Relaxed structures: Ti5Si2Bi

In Ti5Si2Bi, one Si atom in 8 was replaced by Al, As or Pb. All runs used one cell of 32 atoms, in which the atoms and the lattice relaxed.

Ti5Si2Bi (Fmmm), relaxed in r2SCAN:
{"group": "Fmmm", "cell": {"a": 9.4, "b": 9.402, "c": 12.243}, "sites": [["Bi", "8f", 0.25, 0.25, 0.25], ["Si", "8g", 0.1319, 0, 0], ["Si", "8h", 0, 0.1319, 0.5], ["Ti", "8e", 0.25, 0.25, 0], ["Ti", "16m", 0, 0.1629, 0.1381], ["Ti", "16n", 0.1628, 0, 0.3618]]}

Ti5Si2Bi (Fmmm), relaxed in PBEsol:
{"group": "Fmmm", "cell": {"a": 9.345, "b": 9.347, "c": 12.124}, "sites": [["Bi", "8f", 0.25, 0.25, 0.25], ["Si", "8g", 0.1327, 0, 0], ["Si", "8h", 0, 0.1327, 0.5], ["Ti", "8e", 0.25, 0.25, 0], ["Ti", "16m", 0, 0.1625, 0.1387], ["Ti", "16n", 0.1625, 0, 0.3613]]}

Ti5Si2Bi (Fmmm), relaxed in HSE06:
{"group": "Fmmm", "cell": {"a": 9.351, "b": 9.352, "c": 12.18}, "sites": [["Bi", "8f", 0.25, 0.25, 0.25], ["Si", "8g", 0.1325, 0, 0], ["Si", "8h", 0, 0.1324, 0.5], ["Ti", "8e", 0.25, 0.25, 0], ["Ti", "16m", 0, 0.1628, 0.139], ["Ti", "16n", 0.1626, 0, 0.3609]]}

Ti5Si2Bi (Fmmm), relaxed in HSE12s:
{"group": "Fmmm", "cell": {"a": 9.338, "b": 9.339, "c": 12.146}, "sites": [["Bi", "8f", 0.25, 0.25, 0.25], ["Si", "8g", 0.1326, 0, 0], ["Si", "8h", 0, 0.1325, 0.5], ["Ti", "8e", 0.25, 0.25, 0], ["Ti", "16m", 0, 0.1625, 0.1396], ["Ti", "16n", 0.1624, 0, 0.3603]]}

Al substituting for Si in Ti5Si2Bi (Fmmm), 1 in 8, relaxed in r2SCAN:
{"group": "Cmm2", "cell": {"a": 9.436, "b": 12.223, "c": 9.451}, "sites": [["Al", "2b", 0, 0.5, 0.8858], ["Bi", "4c", 0.25, 0.25, 0.4973], ["Bi", "4c", 0.25, 0.25, 0.9989], ["Si", "2a", 0, 0, 0.1186], ["Si", "2a", 0, 0, 0.3819], ["Si", "2b", 0, 0.5, 0.6188], ["Si", "4d", 0.1315, 0, 0.7507], ["Si", "4d", 0.1328, 0.5, 0.2494], ["Ti", "4d", 0.2453, 0, 0.0021], ["Ti", "4d", 0.2492, 0, 0.4998], ["Ti", "4e", 0, 0.1379, 0.5869], ["Ti", "4e", 0, 0.1383, 0.9134], ["Ti", "4e", 0, 0.3568, 0.0962], ["Ti", "4e", 0, 0.3623, 0.4117], ["Ti", "8f", 0.1622, 0.1385, 0.2491], ["Ti", "8f", 0.1668, 0.3603, 0.7465]]}

Al substituting for Si in Ti5Si2Bi (Fmmm), 1 in 8, relaxed in PBEsol:
{"group": "Cmm2", "cell": {"a": 9.386, "b": 12.085, "c": 9.4}, "sites": [["Al", "2b", 0, 0.5, 0.887], ["Bi", "4c", 0.25, 0.25, 0.4971], ["Bi", "4c", 0.25, 0.25, 0.9989], ["Si", "2a", 0, 0, 0.1178], ["Si", "2a", 0, 0, 0.3826], ["Si", "2b", 0, 0.5, 0.6183], ["Si", "4d", 0.1323, 0, 0.7506], ["Si", "4d", 0.1335, 0.5, 0.2495], ["Ti", "4d", 0.2453, 0, 0.0021], ["Ti", "4d", 0.2493, 0, 0.4998], ["Ti", "4e", 0, 0.1386, 0.5872], ["Ti", "4e", 0, 0.1391, 0.9129], ["Ti", "4e", 0, 0.3558, 0.0972], ["Ti", "4e", 0, 0.3617, 0.4116], ["Ti", "8f", 0.1619, 0.1391, 0.2489], ["Ti", "8f", 0.1663, 0.3595, 0.7462]]}

Al substituting for Si in Ti5Si2Bi (Fmmm), 1 in 8, relaxed in HSE06:
{"group": "Cmm2", "cell": {"a": 9.39, "b": 12.159, "c": 9.402}, "sites": [["Al", "2b", 0, 0.5, 0.8868], ["Bi", "4c", 0.25, 0.25, 0.4972], ["Bi", "4c", 0.25, 0.25, 0.9986], ["Si", "2a", 0, 0, 0.1182], ["Si", "2a", 0, 0, 0.3823], ["Si", "2b", 0, 0.5, 0.6183], ["Si", "4d", 0.1314, 0, 0.7508], ["Si", "4d", 0.1339, 0.5, 0.2494], ["Ti", "4d", 0.2447, 0, 0.0021], ["Ti", "4d", 0.249, 0, 0.4999], ["Ti", "4e", 0, 0.1386, 0.5867], ["Ti", "4e", 0, 0.1392, 0.9139], ["Ti", "4e", 0, 0.3556, 0.0975], ["Ti", "4e", 0, 0.3612, 0.4111], ["Ti", "8f", 0.1619, 0.1397, 0.2489], ["Ti", "8f", 0.168, 0.3601, 0.7462]]}

Al substituting for Si in Ti5Si2Bi (Fmmm), 1 in 8, relaxed in HSE12s:
{"group": "Cmm2", "cell": {"a": 9.377, "b": 12.126, "c": 9.39}, "sites": [["Al", "2b", 0, 0.5, 0.8865], ["Bi", "4c", 0.25, 0.25, 0.497], ["Bi", "4c", 0.25, 0.25, 0.9987], ["Si", "2a", 0, 0, 0.1179], ["Si", "2a", 0, 0, 0.3826], ["Si", "2b", 0, 0.5, 0.6185], ["Si", "4d", 0.1322, 0, 0.7508], ["Si", "4d", 0.1338, 0.5, 0.2494], ["Ti", "4d", 0.2447, 0, 0.0023], ["Ti", "4d", 0.2491, 0, 0.4998], ["Ti", "4e", 0, 0.1392, 0.5871], ["Ti", "4e", 0, 0.1398, 0.9134], ["Ti", "4e", 0, 0.3552, 0.0973], ["Ti", "4e", 0, 0.3609, 0.4113], ["Ti", "8f", 0.1617, 0.1401, 0.2489], ["Ti", "8f", 0.1668, 0.3589, 0.7461]]}

As substituting for Si in Ti5Si2Bi (Fmmm), 1 in 8, relaxed in r2SCAN:
{"group": "Cmm2", "cell": {"a": 9.398, "b": 12.221, "c": 9.429}, "sites": [["As", "2b", 0, 0.5, 0.8877], ["Bi", "4c", 0.25, 0.25, 0.4998], ["Bi", "4c", 0.25, 0.25, 0.9984], ["Si", "2a", 0, 0, 0.1191], ["Si", "2a", 0, 0, 0.3816], ["Si", "2b", 0, 0.5, 0.6098], ["Si", "4d", 0.1316, 0, 0.7504], ["Si", "4d", 0.1328, 0.5, 0.251], ["Ti", "4d", 0.2487, 0, 0.0009], ["Ti", "4d", 0.2496, 0, 0.5007], ["Ti", "4e", 0, 0.1378, 0.914], ["Ti", "4e", 0, 0.1381, 0.5877], ["Ti", "4e", 0, 0.3589, 0.0932], ["Ti", "4e", 0, 0.3597, 0.4105], ["Ti", "8f", 0.1624, 0.1394, 0.2492], ["Ti", "8f", 0.1626, 0.3622, 0.7479]]}

As substituting for Si in Ti5Si2Bi (Fmmm), 1 in 8, relaxed in PBEsol:
{"group": "Cmm2", "cell": {"a": 9.343, "b": 12.108, "c": 9.367}, "sites": [["As", "2b", 0, 0.5, 0.8876], ["Bi", "4c", 0.25, 0.25, 0.5], ["Bi", "4c", 0.25, 0.25, 0.9987], ["Si", "2a", 0, 0, 0.1181], ["Si", "2a", 0, 0, 0.3824], ["Si", "2b", 0, 0.5, 0.6095], ["Si", "4d", 0.1324, 0, 0.7504], ["Si", "4d", 0.1336, 0.5, 0.2509], ["Ti", "4d", 0.249, 0, 0.0008], ["Ti", "4d", 0.2495, 0, 0.5007], ["Ti", "4e", 0, 0.1384, 0.9134], ["Ti", "4e", 0, 0.1386, 0.588], ["Ti", "4e", 0, 0.359, 0.0925], ["Ti", "4e", 0, 0.3593, 0.4103], ["Ti", "8f", 0.162, 0.3618, 0.7484], ["Ti", "8f", 0.1621, 0.1397, 0.2494]]}

As substituting for Si in Ti5Si2Bi (Fmmm), 1 in 8, relaxed in HSE06:
{"group": "Cmm2", "cell": {"a": 9.348, "b": 12.158, "c": 9.377}, "sites": [["As", "2b", 0, 0.5, 0.8873], ["Bi", "4c", 0.25, 0.25, 0.4999], ["Bi", "4c", 0.25, 0.25, 0.9985], ["Si", "2a", 0, 0, 0.1185], ["Si", "2a", 0, 0, 0.3822], ["Si", "2b", 0, 0.5, 0.6099], ["Si", "4d", 0.1319, 0, 0.7504], ["Si", "4d", 0.1336, 0.5, 0.251], ["Ti", "4d", 0.249, 0, 0.0006], ["Ti", "4d", 0.2497, 0, 0.5009], ["Ti", "4e", 0, 0.1387, 0.9141], ["Ti", "4e", 0, 0.139, 0.5877], ["Ti", "4e", 0, 0.3584, 0.0926], ["Ti", "4e", 0, 0.3589, 0.4107], ["Ti", "8f", 0.1623, 0.1404, 0.2492], ["Ti", "8f", 0.1629, 0.3614, 0.7482]]}

As substituting for Si in Ti5Si2Bi (Fmmm), 1 in 8, relaxed in HSE12s:
{"group": "Cmm2", "cell": {"a": 9.335, "b": 12.122, "c": 9.366}, "sites": [["As", "2b", 0, 0.5, 0.8874], ["Bi", "4c", 0.25, 0.25, 0.4999], ["Bi", "4c", 0.25, 0.25, 0.9985], ["Si", "2a", 0, 0, 0.1183], ["Si", "2a", 0, 0, 0.3824], ["Si", "2b", 0, 0.5, 0.6099], ["Si", "4d", 0.1321, 0, 0.7503], ["Si", "4d", 0.1337, 0.5, 0.251], ["Ti", "4d", 0.249, 0, 0.0005], ["Ti", "4d", 0.2498, 0, 0.5008], ["Ti", "4e", 0, 0.1393, 0.9137], ["Ti", "4e", 0, 0.1397, 0.5881], ["Ti", "4e", 0, 0.3578, 0.0927], ["Ti", "4e", 0, 0.3584, 0.4106], ["Ti", "8f", 0.162, 0.1409, 0.2492], ["Ti", "8f", 0.1625, 0.3607, 0.7482]]}

Pb substituting for Si in Ti5Si2Bi (Fmmm), 1 in 8, relaxed in r2SCAN:
{"group": "Cmm2", "cell": {"a": 9.481, "b": 12.228, "c": 9.547}, "sites": [["Bi", "4c", 0.25, 0.25, 0.4932], ["Bi", "4c", 0.25, 0.25, 0.9956], ["Pb", "2b", 0, 0.5, 0.8958], ["Si", "2a", 0, 0, 0.1223], ["Si", "2a", 0, 0, 0.3822], ["Si", "2b", 0, 0.5, 0.6079], ["Si", "4d", 0.1297, 0, 0.751], ["Si", "4d", 0.1346, 0.5, 0.2516], ["Ti", "4d", 0.2374, 0, 0.0055], ["Ti", "4d", 0.2479, 0, 0.5006], ["Ti", "4e", 0, 0.136, 0.9171], ["Ti", "4e", 0, 0.1384, 0.5878], ["Ti", "4e", 0, 0.3472, 0.113], ["Ti", "4e", 0, 0.3599, 0.4097], ["Ti", "8f", 0.162, 0.1397, 0.2469], ["Ti", "8f", 0.1727, 0.3596, 0.7386]]}

Pb substituting for Si in Ti5Si2Bi (Fmmm), 1 in 8, relaxed in PBEsol:
{"group": "Cmm2", "cell": {"a": 9.427, "b": 12.102, "c": 9.493}, "sites": [["Bi", "4c", 0.25, 0.25, 0.4931], ["Bi", "4c", 0.25, 0.25, 0.9956], ["Pb", "2b", 0, 0.5, 0.8965], ["Si", "2a", 0, 0, 0.1217], ["Si", "2a", 0, 0, 0.3828], ["Si", "2b", 0, 0.5, 0.6078], ["Si", "4d", 0.1305, 0, 0.7509], ["Si", "4d", 0.1354, 0.5, 0.2517], ["Ti", "4d", 0.2376, 0, 0.0054], ["Ti", "4d", 0.248, 0, 0.5007], ["Ti", "4e", 0, 0.1367, 0.9164], ["Ti", "4e", 0, 0.1389, 0.5878], ["Ti", "4e", 0, 0.3468, 0.1138], ["Ti", "4e", 0, 0.3595, 0.4096], ["Ti", "8f", 0.1617, 0.1403, 0.2468], ["Ti", "8f", 0.1719, 0.3589, 0.7384]]}

Pb substituting for Si in Ti5Si2Bi (Fmmm), 1 in 8, relaxed in HSE06:
{"group": "Cmm2", "cell": {"a": 9.434, "b": 12.168, "c": 9.506}, "sites": [["Bi", "4c", 0.25, 0.25, 0.4929], ["Bi", "4c", 0.25, 0.25, 0.9951], ["Pb", "2b", 0, 0.5, 0.8956], ["Si", "2a", 0, 0, 0.122], ["Si", "2a", 0, 0, 0.3829], ["Si", "2b", 0, 0.5, 0.6076], ["Si", "4d", 0.1288, 0, 0.7512], ["Si", "4d", 0.1358, 0.5, 0.2521], ["Ti", "4d", 0.2369, 0, 0.0053], ["Ti", "4d", 0.2478, 0, 0.5009], ["Ti", "4e", 0, 0.1369, 0.9175], ["Ti", "4e", 0, 0.1396, 0.5884], ["Ti", "4e", 0, 0.3467, 0.1141], ["Ti", "4e", 0, 0.3589, 0.4097], ["Ti", "8f", 0.162, 0.1409, 0.2463], ["Ti", "8f", 0.175, 0.3598, 0.7381]]}
